Crystal record: Ti4MoGeSi2 (Cmcm)

Ti4MoGeSi2 was derived from Ti4MoGeSi2 (Imm2; itself made from TiSi by substitution) by rearranging the Ge and Mo atoms into a pattern of space group C2/c.

Method
We optimised the atoms and lattice with plane-wave r2SCAN in our DFT code, keeping the symmetry. We then ran the hybrid HSE06 (our DFT code) on the result. For comparison we relaxed it with PBEsol (our DFT code).

Computing times, on virtual CPUs of a shared Intel Xeon server
Method | k-points | One run
r2SCAN (our DFT code) | 6×6×6 | 2.7 min on 1 CPU
r2SCAN (VASP) | 6×6×6 | not given
PBEsol (our DFT code) | 6×6×6 | 2.5 min on 1 CPU
r2SCAN (our DFT code, second run) | 6×6×6 | 2.4 min on 1 CPU
HSE06 (our DFT code) | 6×6×6 | 2.2 min on 12 CPUs
HISS (our DFT code) | 6×6×6 | 2 min on 12 CPUs
One run is the wall time to compute the 16-atom cell from scratch, at fixed geometry with those k-points, plus any analysis of its bands, orbitals and charges, which differs between methods.

HSE06 tends to make a metal's bands too wide and its moments too large, so a GGA is often nearer to measurement. The density of states is a broadened average over interpolated bands, and can be 20% or more from the value at the Fermi level itself.

Structure
The crystal is orthorhombic (Cmcm). Its primitive cell in fractional coordinates:
a, b, c = 5.648, 5.639, 8.027 Å; α, β, γ = 90°, 69.4°, 90°
Si 0.8755 0 0.249
Si 0.376 0.5 0.248
Si 0.6249 0 0.7501
Si 0.1255 0.5 0.7491
Ti 0.753 0.75 0.9991
Ti 0.248 0.25 0.9991
Ti 0.248 0.75 0.9991
Ti 0.753 0.25 0.9991
Ti 0.0005 0.75 0.4991
Ti 0.5005 0.25 0.4991
Ti 0.5005 0.75 0.4991
Ti 0.0005 0.25 0.4991
Ge 0.8752 0.5 0.2496
Ge 0.1257 0 0.7485
Mo 0.377 0 0.246
Mo 0.6239 0.5 0.7521

Properties
Method | Formation energy (eV/atom) | Volume per atom (Å³) | Bulk modulus (GPa) | Density of states within 0.4 eV of E_F (states/eV per atom)
r2SCAN | −0.501 | 14.95 | n/a | 0.65
HSE06 | n/a | n/a | n/a | 0.50
PBEsol | −0.549 | 14.65 | 163 | 0.70

It has no band gap in r2SCAN, and the states at the Fermi level are mainly Ti d. It has none in HSE06 or HISS either. The machine-learned potential SevenNet-0 has no result, as it relaxes the crystal to another structure.

Stability
At 0 K, PBEsol finds no imaginary vibration at the zone centre. In r2SCAN another ordering, of space group Cmmm, lies 8 meV/atom lower.